Computed properties of PdNiSe4 (P2/m)

This crystal was built from PdNiTe4 (P2/m; itself made from NiTe2 by substitution) by replacing Te by Se.

How was it computed?
Structure relaxed by PBEsol in the program Quantum ESPRESSO. Relaxed separately: the machine-learned potential PET-OMat-S.

Computing times, on virtual CPUs of a shared server
Method | k-points | One run
PBEsol (Quantum ESPRESSO) | 7×10×6 | 2.7 min on 8 CPUs
r2SCAN (VASP) | 7×10×6 | not given
PET-OMat-S | n/a | under 1 s on 1 CPU
One run is the wall time to compute the 6-atom cell from scratch, at fixed geometry with those k-points, plus any analysis of its bands, orbitals and charges, which differs between methods.

The density of states is a broadened average over interpolated bands, and can be 20% or more from the value at the Fermi level itself. The properties listed below are for a state with no moment on Ni.

Where are the atoms?
The crystal is monoclinic (P2/m). Its primitive cell in JSON:
{"lattice_angstrom": [[0.0, 4.714, -0.0036], [-3.6411, 0.0, 0.0], [0.0, 0.0213, 6.3598]], "species": ["Ni", "Pd", "Se", "Se", "Se", "Se"], "fractional": [[0.0, 0.5, 0.5], [0.0, 0.0, 0.0], [0.2681, 0.5, 0.1828], [0.7415, 0.0, 0.3466], [0.2585, 0.0, 0.6534], [0.7319, 0.5, 0.8172]]}

What does the calculation predict?
Property | Method and value
Formation energy (eV/atom) | PBEsol gives −0.318, PET-OMat-S gives −0.278
Volume per atom (Å³) | PBEsol gives 18.19, PET-OMat-S gives 19.54
Bulk modulus (GPa) | PET-OMat-S gives 55
Density of states within 0.4 eV of E_F (states/eV per atom) | PBEsol gives 0.44
Shear modulus (GPa) | PET-OMat-S gives 21

It has no band gap in PBEsol, and the states at the Fermi level are mainly Se p and Ni d.

What is known of its stability?
At 0 K, local-orbital PBE in the program CP2K finds no imaginary vibration at the zone centre.